Computed properties of BaB2HfO6 (R-3)

The starting structure is a calculated one from the Alexandria database (agm002137106).

Our DFT code relaxed the cell in r2SCAN, with our DFT code's soft PAW datasets, plane waves to 500 eV, Gaussian smearing of 0.02 eV. A copy was also relaxed with the hybrid HSE06 (VASP), PBEsol (our DFT code) and the machine-learned potential PET-MAD-S 1.6.

Computing times, on virtual CPUs of a shared AMD EPYC server
Method | k-points | One run
r2SCAN (our DFT code) | 6×6×6 | 37 s on 1 CPU
r2SCAN (VASP) | 6×6×6 | not given
PBEsol (our DFT code) | 6×6×6 | 16 s on 1 CPU
mBJ (VASP) | 6×6×6 | not given
LMBJ (VASP) | 6×6×6 | not given
r2SCANh (VASP) | 3×3×3 | not given
HSE06 (VASP) | 3×3×3 | not given
PET-MAD-S 1.6 | n/a | under 1 s on 1 CPU
One run is the wall time to compute the 10-atom cell from scratch, at fixed geometry with those k-points, plus any analysis of its bands, orbitals and charges, which differs between methods. Semilocal runs correct the energies, forces and stresses of r2SCANh (VASP) and HSE06 (VASP) for a coarse k-mesh, and a single run's time leaves them out.

The HSE06 k-mesh is coarse, which can put its gap about 0.05 eV off.

data_BaB2HfO6
_symmetry_space_group_name_H-M 'R-3'
_symmetry_Int_Tables_number 148
_cell_length_a 5.163
_cell_length_b 5.163
_cell_length_c 16.914
_cell_angle_alpha 90
_cell_angle_beta 90
_cell_angle_gamma 120
loop_
_atom_site_label
_atom_site_fract_x
_atom_site_fract_y
_atom_site_fract_z
B1 0 0 0.2378
O1 0.4622 0.0332 0.0938
Ba1 0 0 0
Hf1 0 0 0.5

Hf has 6 O at 2.07 Å.

Band gap (eV): r2SCAN gives 5.41, HSE06 gives 6.65, PBEsol gives 4.82
Formation energy (eV/atom): r2SCAN gives −3.207, HSE06 gives −3.152, PBEsol gives −3.017
Volume per atom (Å³): r2SCAN gives 13.02, HSE06 gives 13.01, PBEsol gives 12.87, PET-MAD-S 1.6 gives 13.01
Mean static permittivity: PBEsol gives 14.0
Bulk modulus (GPa): HSE06 gives 99, PBEsol gives 98, PET-MAD-S 1.6 gives 98
Harmonic-mean electron mass (m_e): r2SCAN gives 1.192, HSE06 gives 1.165, PBEsol gives 1.106

In r2SCAN the gap is direct; the valence edge is mainly O p; the conduction edge is mainly Hf d. LMBJ in the program VASP disagrees on the harmonic-mean electron mass, giving 1.899 m_e. mBJ in the program VASP disagrees on the harmonic-mean electron mass, giving 1.803 m_e.

At 0 K, r2SCAN finds no imaginary vibration at the zone centre.